Crystal record: BPSe4 (I-4)

BPSe4 was derived from BPO4 (I-4) by replacing O by Se.

Quantum ESPRESSO relaxed the cell in PBEsol, with GBRV 1.5 ultrasoft PBEsol pseudopotentials, cutoffs of 40 Ry for the orbitals and 320 Ry for the density, and Gaussian smearing of 0.02 eV. That geometry also served for the hybrid HSE06@PBE (GPAW).

Computing times, on virtual CPUs of a shared server
Method | k-points | One run
PBEsol (Quantum ESPRESSO) | 6×6×6 | not given
r2SCAN (GPAW) | 6×6×6 | 5.8 min on 2 CPUs
HSE06@PBE (GPAW) | 3×3×3 | 88 s on 2 CPUs
One run is the wall time to compute the 6-atom cell from scratch, at fixed geometry with those k-points, plus any analysis of its bands, orbitals and charges, which differs between methods.

The HSE06@PBE k-mesh misses a band edge, which was reached by a step of 0.34 eV along the PBEsol bands. The formation energy's elemental references include orthorhombic P. A mobility here is the drift mobility that phonons alone allow, with no impurities, defects or alloy disorder; a Hall mobility can be 0.6 to 2 times that. It is from the Boltzmann equation at the PBEsol geometry, with bands fitted to a separate HSE06 run and spin–orbit coupling added. The phonons and couplings are PBE's, but their electric fields are screened by a lower permittivity, from a rule tuned to measured ones. In tests it was 0.7 to 1.1 times the highest measured mobility for the purest crystals (Si, Ge, GaAs and InP), and 0.5 to 3 times it for most others. A change of under about 10% can be numerical.

{"space_group": "I-4 (No. 82)", "abc_angstrom": [5.613, 5.613, 8.475], "angles": [90, 90, 90], "sites": [["B", "2d", 0.5, 0, 0.25], ["Se", "8g", 0.2675, 0.2201, 0.1331], ["P", "2a", 0, 0, 0]]}

At 0 K, PBEsol finds no imaginary vibration at the zone centre.

Property | PBEsol | HSE06@PBE
Band gap (eV) | 0.91 | 1.74
Formation energy (eV/atom) | −0.080 | n/a
Volume per atom (Å³) | 22.25 | n/a
Electron mobility at 300 K (mean over directions), in cm²/(V s) | 65.8 | n/a

In PBEsol the gap is indirect; the valence edge is mainly Se p; the conduction edge is mainly Se p and P s. The machine-learned potential MACE-MPA-0 disagrees on the volume per atom, giving 24.85 Å³. PBE in the program VASP disagrees on the volume per atom, giving 23.94 Å³.